Crystal record: Hg3ZnS2Se2 (Cm)

This crystal was derived from Cd3ZnS2Se2 (Cm; itself made from CdS by substitution) by replacing Cd by Hg.

Structure relaxed by r2SCAN in the program VASP. Also run on that structure: the hybrid HSE03 (VASP). Relaxed separately: PBEsol (Quantum ESPRESSO).

Computing times, on virtual CPUs of a shared Intel Xeon server
Method | k-points | One run
r2SCAN (VASP) | 6×4×6 | not given
r2SCAN (GPAW) | 6×4×6 | 6.5 min on 8 CPUs
PBEsol (Quantum ESPRESSO) | 6×4×6 | not given
HSE03 (VASP) | 4×2×4 | not given
One run is the wall time to compute the 8-atom cell from scratch, at fixed geometry with those k-points, plus any analysis of its bands, orbitals and charges, which differs between methods.

Spin-orbit coupling is left out of the properties listed below, though the crystal holds Hg. The formation energy's elemental references include the S8 molecule.

The crystal is monoclinic (Cm). Its primitive cell in POSCAR format:
Hg3ZnS2Se2
1.0
0 4.1821 0
-3.4353 0 6.3831
4.3704 -2.0911 6.3997
S Zn Se Hg
2 1 2 3
Direct
0.9382 0.4137 0.8764
0.6861 0.9842 0.3721
0.9987 0.6561 0.9974
0.1781 0.4836 0.3563
0.4475 0.8684 0.895
0.75 0.5922 0.5001
0.2557 0.071 0.5114
0.4997 0.1768 0.9994

Zn has 1 S at 2.34 and 3 Se at 2.47 to 2.50 Å.

Property | Method and value
Band gap (eV) | r2SCAN gives 0.04, HSE03 gives 0.43, PBEsol gives 0.00
Formation energy (eV/atom) | r2SCAN gives −0.364, PBEsol gives −0.299
Volume per atom (Å³) | r2SCAN gives 26.08, PBEsol gives 25.43

The r2SCAN gap is so narrow that the bands may be crossed or inverted. In GPAW, r2SCAN gives a band gap of 0.13 eV and a formation energy of −0.408 eV/atom.

At 0 K, local-orbital LDA in the program SIESTA finds no imaginary vibration at the zone centre.